TiPtSiGe (P21)

TiPtSiGe was modelled from TiPtGe2 (Pmn21; itself made from PtSi by substitution) by making a 2 + 2 superlattice of Ge and Si (100) planes (on the ordered crystal's own axes).

How was it computed?
VASP relaxed the cell in PBEsol, with PBE PAW potentials (Si, Ti_sv, Ge_d, Pt), a 500 eV cutoff, Gaussian smearing of 0.1 eV. A copy was also relaxed with the machine-learned potential PET-OMAD-S.

Computing times, on virtual CPUs of a shared server
Method | k-points | One run
PBEsol (VASP) | 6×5×4 | 2.1 min on 8 CPUs
PET-OMAD-S | n/a | 1 s on 1 CPU
One run is the wall time to compute the 16-atom cell from scratch, at fixed geometry with those k-points, plus any analysis of its bands, orbitals and charges, which differs between methods.

The density of states is a broadened average over interpolated bands, and can be 20% or more from the value at the Fermi level itself.

Where are the atoms?
Monoclinic, P21 (No. 4), with a = 5.528 Å, b = 6.248 Å, c = 7.245 Å, β = 90.1°
Ti 2a (0.226, 0.180, 0.121), 2a (0.223, 0.180, 0.631)
Si 2a (0.108, 0.574, 0.123), 2a (0.586, 0.928, 0.122)
Ge 2a (0.101, 0.579, 0.626), 2a (0.421, 0.419, 0.374)
Pt 2a (0.264, 0.820, 0.364), 2a (0.742, 0.321, 0.116)

What does the calculation predict?
Method | Formation energy (eV/atom) | Volume per atom (Å³) | Bulk modulus (GPa) | Density of states within 0.4 eV of E_F (states/eV per atom)
PBEsol | −0.605 | 15.64 | n/a | 0.44
PET-OMAD-S | −0.592 | 15.67 | 145 | n/a

It has no band gap in PBEsol, and the states at the Fermi level are mainly Ti d and Pt d.

What is known of its stability?
At 0 K, PET-OMAD-S finds no imaginary vibration in a supercell of 64 atoms.